K2VFCl4 (P4/mmm)

The starting structure is a calculated one, made by putting other elements into a structure from the Materials Project or the Crystallography Open Database and relaxing it with the learned potential PET-OMat.

Structure relaxed by r2SCAN in the program VASP. Also run on that structure: LDA (Quantum ESPRESSO). Relaxed separately: PBEsol (GPAW) and the machine-learned potential SevenNet-0.

Computing times, on virtual CPUs of a shared Intel Xeon server
Method | k-points | One run
r2SCAN (VASP) | 6×6×11 | not given
PBEsol (GPAW) | 6×6×11 | 4.3 min on 6 CPUs
LDA (Quantum ESPRESSO) | 6×6×11 | not given
OFR2 (VASP) | 6×6×11 | not given
rSCAN (GPAW) | 6×6×11 | 13 min on 8 CPUs
HSE06 (VASP) | 3×3×6 | not given
SevenNet-0 | n/a | under 1 s on 1 CPU
PBEsol+DMFT (w2dynamics) | 10×6×6 | not given
One run is the wall time to compute the 8-atom cell from scratch, at fixed geometry with those k-points, plus any analysis of its bands, orbitals and charges, which differs between methods. DMFT's k-points and times are for primitive cells, which can have fewer atoms, and one run covers its bands and all the iterations of its loop.

Optical values are for the mean permittivity over polarisations, from direct transitions, broadened by 0.1 eV or more, and lack excitons, local fields and phonons. They have a k-mesh of their own (10×10×16), which can leave them a few per cent off. In tests on transparent crystals, the index at 589 nm was typically 11% too high in PBEsol and 6% too high in r2SCAN. Where d or f shells are partly filled, semilocal DFT can put their empty levels several eV too low, or make an insulator a metal, and the spectrum is then far off. In tests on known crystals, the index and extinction at 193 nm were typically 0.1 off, and at times 0.6. The density of states is a broadened average over interpolated bands, and can be 20% or more from the value at the Fermi level itself. Bulk K2VFCl4 was computed with parallel spins. At its relaxed geometry under PBEsol, one antiparallel start ends about 145 meV per magnetic atom higher, and no other order was tried.

Tetragonal, P4/mmm (No. 123), with a = 7.241 Å, c = 3.893 Å
F 1b (0, 0, 1/2)
Cl 4j (0.233, 0.233, 0)
K 2e (0, 1/2, 1/2)
V 1a (0, 0, 0)

At 0 K, SevenNet-0 finds it unstable, with imaginary vibration at the zone centre (down to 118i cm⁻¹).

Property | Method and value
Formation energy (eV/atom) | r2SCAN gives −2.237, PBEsol gives −1.952
Spin moment per atom (μB) | r2SCAN gives 0.25, PBEsol gives 0.25, LDA gives 0.25
Volume per atom (Å³) | r2SCAN gives 25.51, PBEsol gives 24.90, SevenNet-0 gives 27.64
Reflectance at 589 nm (%) | r2SCAN gives 7.6, PBEsol gives 8.7
Refractive index at 589 nm | r2SCAN gives 1.76, PBEsol gives 1.83
Extinction coefficient at 193 nm | r2SCAN gives 0.49, PBEsol gives 0.43
Bulk modulus (GPa) | SevenNet-0 gives 17
Density of states at E_F (states/eV per atom) | r2SCAN gives 0.34, PBEsol gives 0.53, LDA gives 0.54

It has no band gap in r2SCAN, and the states at the Fermi level are mainly V d. Dynamical mean-field theory (PBEsol+DMFT in w2dynamics; U = 5.8 eV and J = 0.64 eV on V d; a static U of 4 eV on Cl p and 12 eV on F p) describes the paramagnet at 600 K. Such results depend on U and J. The paramagnet is an insulator, but the Monte Carlo doesn't settle the size of its gap. It has unscreened d moments of up to 2.0 μB.